Computed properties of NaSrAlF6 (P312)

NaSrAlF6 was derived from NaSrGaF6 (P312) by replacing Ga by Al.

Method
HSE06: hybrid DFT (our DFT code), gave the structure
r2SCAN: meta-GGA DFT (our DFT code), relaxed for itself
RPA@r2SCAN: random-phase approximation (VASP), at the HSE06 geometry

Computing times, on virtual CPUs of a shared AMD EPYC server
Method | k-points | One run
HSE06 (our DFT code) | 5×5×5 | 63 s on 2 CPUs
r2SCAN (our DFT code) | 5×5×5 | 30 s on 1 CPU
SCAN (GPAW) | 5×5×5 | not given
MS-PBEl (VASP) | 5×5×5 | not given
DD-r2SCANH (VASP) | 3×3×3 | not given
RPA@r2SCAN (VASP) | n/a | not given
HSE06+BSE (VASP) | 4×4×4 | not given
One run is the wall time to compute the 9-atom cell from scratch, at fixed geometry with those k-points, plus any analysis of its bands, orbitals and charges, which differs between methods. One run of DD-r2SCANH (VASP) leaves out the run for its permittivity. The time of a method with +BSE in its name includes its semilocal bands and screening, but not the run whose gap it borrows. The RPA's time for a cell covers about twenty starts of its program, on the primitive cell and several k-meshes, which count as one run.

The RPA's numerical error is about 5 meV per atom in a crystal with a clear gap and 15 in one without, or at times three times that, so it doesn't resolve smaller differences.

Structure
The crystal is trigonal (P312). Its primitive cell in extended XYZ format, in Å:
9
Lattice="5.4111 0 0 -2.7055 4.6861 0 0 0 5.0059" pbc="T T T"
F 1.966 0.267 3.966
F 4.196 1.569 3.966
F 1.954 2.85 3.966
F 3.457 2.85 1.04
F 3.445 0.267 1.04
F 1.215 1.569 1.04
Na 0 0 0
Al 2.706 1.562 0
Sr 0 3.124 2.503

Na has 6 F at 2.24 Å; Sr has 6 F at 2.46 Å; Al has 6 F at 1.82 Å.

Stability
At 0 K, HSE06 finds no imaginary vibration at the zone centre.

Properties
Property | HSE06 | r2SCAN | RPA@r2SCAN
Band gap (eV) | 9.12 | 7.81 | n/a
Formation energy (eV/atom) | −3.686 | −3.815 | −3.793
Volume per atom (Å³) | 14.10 | 13.91 | n/a
Harmonic-mean electron mass (m_e) | n/a | 0.567 | n/a

In HSE06 the gap is indirect. The hybrid DD-r2SCANH in the program VASP disagrees on the band gap, giving 13.30 eV. Excitons were added by the Bethe-Salpeter equation (HSE06+BSE, in VASP), on PBEsol bands moved rigidly to the gap of HSE06. In tests, such excitons' binding energies lay up to 35% above those of published calculations. The ions are held still. In a polar crystal their screening weakens the real binding, at times severalfold if it is well under 1 eV. The equation's k-mesh and limited bands can put its refractive index 5% off, or 10% near the absorption edge. HSE06's gap is often 1 to 3 eV too narrow in a wide-gap crystal, and about 1 eV in a thin film, which puts the excitons too low by as much, and an index up to 15% too high. In HSE06+BSE, the lowest direct exciton's binding energy is 1.85 eV, the lowest bright exciton's energy is 7.38 eV and the mean refractive index at 589 nm is 1.45. The binding energy counts from the smallest direct gap, and that exciton is dark or weak.